Ca2MgBeSb2H2 (P3m1)

This crystal was derived from CaBePH (P3m1) by replacing P by Sb, then making a 1 + 1 superlattice of Be and Mg (0001) planes (on the ordered crystal's own axes).

We optimised the atoms and lattice with plane-wave HSE06 in VASP, keeping the symmetry. For comparison we relaxed it with r2SCAN (VASP) and the machine-learned potential PET-MAD-S 1.6.

Computing times, on virtual CPUs of a shared Intel Xeon server
Method | k-points | One run
HSE06 (VASP) | 4×4×2 | not given
r2SCAN (VASP) | 7×7×3 | not given
GLLB-SC (GPAW) | 7×7×3 | 2.4 min on 2 CPUs
TM (VASP) | 7×7×3 | not given
CAM-B3LYP (VASP) | 4×4×2 | not given
PET-MAD-S 1.6 | n/a | under 1 s on 1 CPU
One run is the wall time to compute the 8-atom cell from scratch, at fixed geometry with those k-points, plus any analysis of its bands, orbitals and charges, which differs between methods. Semilocal runs correct the energies, forces and stresses of HSE06 (VASP) for a coarse k-mesh, and a single run's time leaves them out.

Spin-orbit coupling is left out of the properties listed below, though the crystal holds Sb. The HSE06 k-mesh is coarse, which can put its gap about 0.05 eV off. A review of the runs doubts the band gap from TM (VASP), as the cell may not be fully relaxed.

Trigonal, P3m1 (No. 156), with a = 4.327 Å, c = 9.788 Å
H 1c (2/3, 1/3, 0.027), 1c (2/3, 1/3, 0.558)
Mg 1c (2/3, 1/3, 0.219)
Be 1c (2/3, 1/3, 0.705)
Sb 1b (1/3, 2/3, 0.308), 1b (1/3, 2/3, 0.769)
Ca 1a (0, 0, 0.985), 1a (0, 0, 0.517)

Ca has 3 H at 2.53 Å; Mg has 1 H at 1.88 and 3 Sb at 2.65 Å; Be has 1 H at 1.44 and 3 Sb at 2.58 Å.

Property | HSE06 | r2SCAN | PET-MAD-S 1.6
Band gap (eV) | 1.55 | 1.34 | n/a
Formation energy (eV/atom) | −0.593 | −0.635 | −0.642
Volume per atom (Å³) | 19.84 | 19.96 | 19.78
Bulk modulus (GPa) | n/a | n/a | 44
Harmonic-mean electron mass (m_e) | n/a | 0.373 | n/a
Harmonic-mean hole mass (m_e) | n/a | 0.35 | n/a

In HSE06 the gap is indirect; the valence edge is mainly Sb p. CAM-B3LYP typically makes a semiconductor's gap 2.5 eV too wide. The hybrid CAM-B3LYP in the program VASP disagrees on the band gap, giving 4.16 eV. GLLB-SC in the program GPAW disagrees on the band gap, giving 1.98 eV.

At 0 K, PBEsol in the program GPAW finds no imaginary vibration at the zone centre.